Relaxed structures: Ta2W3Mo

Films of Ta2W3Mo with (010) faces were cut to different thicknesses. Each has the bulk's composition, and bare surfaces. Indices refer to the conventional cell of the ordered crystal (Cmm2). The in-plane lattice was held at the bulk's, and all atoms relaxed.

The (010) surface of Ta2W3Mo (Cmm2), 4.5 Å film, relaxed in PBEsol (VASP):
12
Lattice="3.1747 0 0 0 13.493 0 0 0 15.2724" pbc="T T F"
Ta 0 6.732 6.494
Ta 1.587 9.022 6.491
W 0 2.255 6.639
W 1.587 4.515 6.63
Mo 0 11.215 6.647
W 1.587 13.487 6.648
W 1.587 2.255 8.634
W 0 4.515 8.642
Mo 1.587 11.215 8.626
W 0 13.487 8.624
Ta 1.587 6.732 8.778
Ta 0 9.022 8.782

The (010) surface of Ta2W3Mo (Cmm2), 6.8 Å film, relaxed in PBEsol (VASP):
18
Lattice="3.1747 0 0 0 13.493 0 0 0 17.5447" pbc="T T F"
Ta 0 6.678 6.464
Ta 1.587 9.097 6.459
W 0 2.228 6.622
W 1.587 4.428 6.594
Mo 0 11.304 6.583
W 1.587 13.49 6.628
W 1.587 2.239 8.772
W 0 4.475 8.772
Ta 1.587 6.726 8.772
Ta 0 9.046 8.772
Mo 1.587 11.261 8.772
W 0 13.48 8.772
W 0 2.228 10.923
W 1.587 13.49 10.916
W 1.587 4.428 10.951
Mo 0 11.304 10.961
Ta 0 6.678 11.08
Ta 1.587 9.097 11.086

The (010) surface of Ta2W3Mo (Cmm2), 9.1 Å film, relaxed in PBEsol (VASP):
24
Lattice="3.1747 0 0 0 13.493 0 0 0 19.8171" pbc="T T F"
Ta 1.587 9.105 6.45
Ta 0 6.666 6.45
W 1.587 0.011 6.644
W 0 2.225 6.629
W 1.587 4.414 6.605
Mo 0 11.309 6.597
Ta 1.587 6.716 8.74
Ta 0 9.05 8.741
W 1.587 2.232 8.792
W 0 4.457 8.778
Mo 1.587 11.281 8.772
W 0 13.491 8.792
W 0 2.232 11.025
W 1.587 4.457 11.039
Mo 0 11.281 11.046
W 1.587 13.491 11.025
Ta 0 6.716 11.077
Ta 1.587 9.05 11.076
W 0 0.011 13.174
W 1.587 2.225 13.188
W 0 4.414 13.212
Mo 1.587 11.309 13.221
Ta 1.587 6.666 13.367
Ta 0 9.105 13.367
